Ni3Co4Pt3 (P3m1)

Ni3Co4Pt3 was modelled from Fe3Co4Pd3 (P3m1; itself made from Co by substitution) by replacing Pd by Pt, then replacing Fe by Ni.

Our DFT code relaxed the cell in PBEsol, with our DFT code's soft PAW datasets, plane waves to 420 eV, Gaussian smearing of 0.1 eV. That geometry also served for the hybrid HSE06 (our DFT code). A copy was also relaxed with the machine-learned potential MACE-MPA-0.

Computing times, on virtual CPUs of a shared AMD EPYC server
Method | k-points | One run
PBEsol (our DFT code) | 14×14×2 | 1.9 min on 2 CPUs
HSE06 (our DFT code) | 13×13×2 | 2.4 min on 16 CPUs
MACE-MPA-0 | n/a | under 1 s on 1 CPU
PBEsol+DMFT (w2dynamics) | 20×20×2 | not given
One run is the wall time to compute the 10-atom cell from scratch, at fixed geometry with those k-points, plus any analysis of its bands, orbitals and charges, which differs between methods. DMFT's k-points and times are for primitive cells, which can have fewer atoms, and one run covers its bands and all the iterations of its loop.

HSE06 tends to make a metal's bands too wide and its moments too large, so a GGA is often nearer to measurement. The spins were started parallel, and another order may lie lower.

Trigonal, P3m1 (No. 156), with a = 2.616 Å, c = 20.533 Å
Ni 1b (1/3, 2/3, 0.6597), 1c (2/3, 1/3, 0.7522), 1b (1/3, 2/3, 0.8460)
Co 1c (2/3, 1/3, 0.1476), 1c (2/3, 1/3, 0.3582), 1b (1/3, 2/3, 0.4490), 1c (2/3, 1/3, 0.9379)
Pt 1b (1/3, 2/3, 0.0430), 1b (1/3, 2/3, 0.2525), 1c (2/3, 1/3, 0.5538)

Formation energy (eV/atom): PBEsol gives 0.039, MACE-MPA-0 gives 0.022
Spin moment per atom (μB): PBEsol gives 1.01, HSE06 gives 1.17
Volume per atom (Å³): PBEsol gives 12.17, MACE-MPA-0 gives 12.77
Bulk modulus (GPa): MACE-MPA-0 gives 215

It has no band gap in PBEsol, and the states at the Fermi level are mainly Ni d and Co d. It has none in HSE06 either. VdW-DF2 in the program VASP disagrees on the volume per atom, giving 13.81 Å³. r2SCAN in the program VASP has no result, as it failed a test of convergence. Dynamical mean-field theory (PBEsol+DMFT in w2dynamics; U = 7.3 eV and J = 0.88 eV on Co d; U = 8.5 eV and J = 0.93 eV on Ni d) describes the paramagnet at 600 K. Such results depend on U and J. The paramagnet is a metal whose quasiparticles are damped, so its mass enhancement is rough. It has a mass enhancement of 2.7 and unscreened d moments of up to 1.4 μB.

At 0 K, MACE-MPA-0 finds no imaginary vibration at the zone centre. In PBEsol it is unstable against its elements.